Crystal record: Sr5O4Se (C2/m)

This crystal was modelled from Sr5S4Se (C2/m) by replacing S by O.

Structure relaxed by HSE06 in the program VASP. Relaxed separately: r2SCAN (VASP), the machine-learned potential MACE-MPA-0 and PBEsol (VASP).

Computing times, on virtual CPUs of a shared Intel Xeon server
Method | k-points | One run
HSE06 (VASP) | 3×3×3 | 8.4 min on 16 CPUs
PBEsol (VASP) | 7×7×7 | 3.9 min on 4 CPUs
r2SCAN (VASP) | 7×7×7 | 3.4 min on 12 CPUs
MACE-MPA-0 | n/a | under 1 s on 1 CPU
One run is the wall time to compute the 10-atom cell from scratch, at fixed geometry with those k-points, plus any analysis of its bands, orbitals and charges, which differs between methods. Semilocal runs correct the energies, forces and stresses of HSE06 (VASP) for a coarse k-mesh, and a single run's time leaves them out.

The HSE06 k-mesh is coarse, which can put its gap about 0.1 eV off.

The crystal is monoclinic, C2/m (No. 12), with a = 12.350 Å, b = 3.748 Å, c = 9.886 Å, β = 116.4°. Its sites are O 4i (0.1765, 0, 0.250), 4i (0.3976, 0, 0.093); Se 2c (0, 0, 1/2); Sr 2a (0, 0, 0), 4i (0.7889, 0, 0.176), 4i (0.5948, 0, 0.341).

Property | HSE06 | r2SCAN | MACE-MPA-0 | PBEsol
Band gap (eV) | 2.95 | 2.54 | n/a | 1.96
Formation energy (eV/atom) | −2.569 | −2.759 | −2.580 | −2.562
Volume per atom (Å³) | 20.49 | 20.41 | 20.94 | 19.92
Bulk modulus (GPa) | n/a | n/a | 47 | n/a

In HSE06 the gap is direct; the valence edge is mainly Se p; the conduction edge is mainly Sr s and O s.

At 0 K, MACE-MPA-0 finds no imaginary vibration in a supercell of 80 atoms.